Crystal record: In4SeS7 (Cm)

This crystal was built from InSe2 (C2/m) by replacing 87.5% of the Se by S in an ordered pattern.

rVV10: plane-wave DFT, gave the structure
HSE06+D3(BJ): hybrid DFT, relaxed for itself
r2SCAN+D3(BJ): meta-GGA DFT, relaxed for itself

Computing times, on virtual CPUs of a shared AMD EPYC server
Method | k-points | One run
rVV10 | 6×4×6 | 1.9 min on 1 CPU
r2SCAN+D3(BJ) | 6×4×6 | 88 s on 1 CPU
HSE06+D3(BJ) | 4×2×4 | 2.3 min on 2 CPUs
One run is the wall time to compute the 12-atom cell from scratch, at fixed geometry with those k-points, plus any analysis of its bands, orbitals and charges, which differs between methods. Semilocal runs correct the energies, forces and stresses of HSE06+D3(BJ) for a coarse k-mesh, and a single run's time leaves them out.

The formation energy's elemental references include the S8 molecule. HSE06+D3(BJ): In tests on layered crystals, this functional made a layer's own lattice about 1% too small, and put the layers about 3% too close. The HSE06+D3(BJ) k-mesh is coarse, which can put its gap about 0.1 eV off. The geometry comes from the rVV10 functional, which tends to make lattice constants too large, by up to about 3%.

The crystal is monoclinic (Cm). Its primitive cell in extended XYZ format, in Å:
12
Lattice="0 3.8379 0 -7.144 0 -0.0192 2.4092 -1.9189 10.466" pbc="T T T"
S 1.294 0 9.086
S -2.334 1.919 9.111
S -2.467 0 1.363
S -5.983 1.919 1.381
S -4.678 0 4.325
S -1.144 1.919 4.209
S -3.609 0 6.119
Se -0.01 1.919 6.152
In -0.181 0 2.524
In -3.72 1.919 2.616
In -1.018 0 7.96
In -4.56 1.919 7.837

Band gap (eV): rVV10 gives 0.20, HSE06+D3(BJ) gives 1.38, r2SCAN+D3(BJ) gives 0.87
Formation energy (eV/atom): rVV10 gives −0.496, HSE06+D3(BJ) gives −0.612, r2SCAN+D3(BJ) gives −0.630
Volume per atom (Å³): rVV10 gives 23.90, HSE06+D3(BJ) gives 22.12, r2SCAN+D3(BJ) gives 23.09
Bulk modulus (GPa): rVV10 gives 38

The rVV10 gap is so narrow that the bands may be crossed or inverted.

At 0 K, rVV10 finds no imaginary vibration at the zone centre, though r2SCAN+D3(BJ) finds a vibration that is very soft or unstable. Its rVV10 energy of mixing from InSe2 and InS2 in the C2/m structure is +7 meV/atom.